Relaxed structures: Ti3C2

In Ti3C2, every Ti atom was replaced by Zr, Hf or Ta. Each began in the structure of Ti3C2, and the atoms and the lattice relaxed within its symmetry.

Ti3C2 (P63/mmc), unstable to distortion according to a learned potential, relaxed in PBE:
{"group": "P6_3/mmc", "cell": {"a": 3.072, "c": 15.161}, "sites": [["C", "4f", "1/3", "2/3", 0.0856], ["Ti", "2a", 0, 0, 0], ["Ti", "4f", "1/3", "2/3", 0.6555]]}

Zr3C2 (P63/mmc), unstable to distortion according to a learned potential, relaxed in PBE:
{"group": "P6_3/mmc", "cell": {"a": 3.327, "c": 16.6}, "sites": [["C", "4f", "1/3", "2/3", 0.0853], ["Zr", "2a", 0, 0, 0], ["Zr", "4f", "1/3", "2/3", 0.6555]]}

Hf3C2 (P63/mmc), unstable to distortion according to a learned potential, relaxed in PBE:
{"group": "P6_3/mmc", "cell": {"a": 3.284, "c": 16.405}, "sites": [["C", "4f", "1/3", "2/3", 0.0848], ["Hf", "2a", 0, 0, 0], ["Hf", "4f", "1/3", "2/3", 0.6554]]}

Ta3C2 (P63/mmc), unstable to distortion according to a learned potential, relaxed in PBE:
{"group": "P6_3/mmc", "cell": {"a": 3.153, "c": 15.569}, "sites": [["C", "4f", "1/3", "2/3", 0.0856], ["Ta", "2a", 0, 0, 0], ["Ta", "4f", "1/3", "2/3", 0.6599]]}

Hf3C2 (P63/mmc), held on the lattice of Ti3C2, relaxed in PBE:
{"group": "P6_3/mmc", "cell": {"a": 3.072, "c": 15.161}, "sites": [["C", "4f", "1/3", "2/3", 0.0877], ["Hf", "2a", 0, 0, 0], ["Hf", "4f", "1/3", "2/3", 0.6644]]}
